Relaxed structures: NbWAl6

One point defect at a time was put into NbWAl6: Al vacancy (next to 8 Al, 2 Nb and 2 W); Al vacancy (next to 8 Al, 3 Nb and 1 W); C interstitial. The perfect cell has 24 atoms. Its lattice was held, and the atoms relaxed.

A neutral Al vacancy (next to 8 Al, 2 Nb and 2 W) in NbWAl6 (C2/m), 24-atom cell, relaxed in r2SCAN (VASP):
23
Lattice="4.607 5.7779 -0.0103 -4.607 5.7779 0.0103 -3.0796 0 6.8929" pbc="T T T"
W -4.59 5.778 0.024
Al -2.625 3.871 0.887
Al 1.832 5.778 0.866
Al -2.625 7.684 0.887
Al -0.736 1.949 1.719
Al -0.736 9.607 1.719
Al 1.105 3.868 2.543
Al 1.105 7.688 2.543
Al -3.4 5.778 2.578
Nb 3.055 5.778 3.42
Nb -1.55 3.829 3.47
Nb -1.55 7.727 3.47
Al -4.232 3.853 4.327
Al 0.337 5.778 4.26
Al -4.232 7.703 4.327
Al -2.34 1.92 5.172
Al -2.339 5.778 5.178
Al -2.34 9.636 5.172
Al -0.405 3.862 6.035
Al -0.405 7.694 6.035
Al -4.953 5.778 6.11
W -3.066 3.815 6.866
W -3.066 7.741 6.866

A neutral Al vacancy (next to 8 Al, 2 Nb and 2 W) in NbWAl6 (C2/m), 24-atom cell, relaxed in PBEsol (GPAW):
23
Lattice="4.6087 5.7925 -0.005 -4.6087 5.7925 0.005 -3.0728 0 6.8779" pbc="T T T"
W -4.593 5.792 0.018
Al -2.621 3.882 0.886
Al 1.826 5.792 0.871
Al -2.621 7.703 0.886
Al -0.74 1.949 1.714
Al -0.74 9.636 1.714
Al 1.104 3.877 2.54
Al 1.104 7.708 2.54
Al -3.39 5.792 2.567
Nb 3.061 5.792 3.418
Nb -1.546 3.837 3.461
Nb -1.546 7.748 3.461
Al 0.339 5.792 4.243
Al -4.228 3.865 4.314
Al -4.228 7.72 4.314
Al -2.33 1.924 5.162
Al -2.331 5.792 5.166
Al -2.33 9.661 5.162
Al -0.399 3.875 6.023
Al -0.399 7.71 6.023
Al -4.946 5.792 6.1
W -3.06 3.827 6.853
W -3.06 7.758 6.853

A neutral Al vacancy (next to 8 Al, 3 Nb and 1 W) in NbWAl6 (C2/m), 24-atom cell, relaxed in r2SCAN (VASP):
23
Lattice="4.607 5.7779 -0.0103 -4.607 5.7779 0.0103 -3.0796 0 6.8929" pbc="T T T"
W -0.004 3.871 0.007
W -0.004 7.684 0.007
Al 1.934 5.778 0.831
Al -2.715 3.978 0.961
Al -2.715 7.577 0.961
Al -0.691 1.861 1.723
Al -0.691 9.695 1.723
Al -0.778 5.778 1.763
Al 1.163 3.843 2.557
Al 1.163 7.713 2.557
Nb -1.495 3.794 3.458
Nb 3.021 5.778 3.455
Nb -1.495 7.761 3.458
Al -4.193 3.928 4.248
Al -4.193 7.628 4.248
Al 0.36 5.778 4.331
Al -2.377 5.778 5.079
Al -2.356 1.932 5.181
Al -2.356 9.624 5.181
Al -0.412 3.791 6.042
Al -5.012 5.778 6.031
Al -0.412 7.765 6.042
W 1.503 5.778 6.828

A neutral Al vacancy (next to 8 Al, 3 Nb and 1 W) in NbWAl6 (C2/m), 24-atom cell, relaxed in PBEsol (GPAW):
23
Lattice="4.6087 5.7925 -0.005 -4.6087 5.7925 0.005 -3.0728 0 6.8779" pbc="T T T"
W -0.006 3.885 0.007
W -0.006 7.7 0.007
Al 1.933 5.792 0.828
Al -2.717 3.996 0.968
Al -2.717 7.589 0.968
Al -0.695 1.864 1.717
Al -0.695 9.721 1.717
Al -0.789 5.792 1.763
Al 1.168 3.857 2.554
Al 1.168 7.728 2.554
Nb -1.487 3.798 3.451
Nb 3.025 5.792 3.454
Nb -1.487 7.787 3.451
Al -4.184 3.945 4.226
Al -4.184 7.639 4.226
Al 0.366 5.792 4.326
Al -2.368 5.792 5.059
Al -2.343 1.938 5.174
Al -2.343 9.647 5.174
Al -0.406 3.794 6.031
Al -5.006 5.792 6.014
Al -0.406 7.79 6.031
W 1.512 5.792 6.818

A neutral C interstitial in NbWAl6 (C2/m), 24-atom cell, relaxed in r2SCAN (VASP):
{"group": "C2/m", "cell": {"a": 9.214, "b": 11.556, "c": 7.55, "beta": 114.2}, "sites": [["Al", "4i", 0.0023, 0.5, 0.2259], ["Al", "4i", 0.2441, 0.5, 0.1199], ["Al", "4i", 0.249, 0, 0.3728], ["Al", "8j", 0.003, 0.1624, 0.2473], ["Al", "8j", 0.2472, 0.3316, 0.369], ["Al", "8j", 0.2477, 0.3314, 0.8783], ["C", "2d", 0, 0.5, 0.5], ["Nb", "2c", 0, 0, 0.5], ["Nb", "4h", 0, 0.3225, 0.5], ["W", "2a", 0, 0, 0], ["W", "4g", 0, 0.321, 0]]}

A neutral C interstitial in NbWAl6 (C2/m), 24-atom cell, relaxed in PBEsol (GPAW):
{"group": "C2/m", "cell": {"a": 9.217, "b": 11.585, "c": 7.533, "beta": 114.14}, "sites": [["Al", "4i", 0.0022, 0.5, 0.2246], ["Al", "4i", 0.2456, 0.5, 0.1209], ["Al", "4i", 0.2481, 0, 0.3726], ["Al", "8j", 0.0023, 0.1627, 0.247], ["Al", "8j", 0.2476, 0.3317, 0.3697], ["Al", "8j", 0.2479, 0.3316, 0.878], ["C", "2d", 0, 0.5, 0.5], ["Nb", "2c", 0, 0, 0.5], ["Nb", "4h", 0, 0.3234, 0.5], ["W", "2a", 0, 0, 0], ["W", "4g", 0, 0.3216, 0]]}
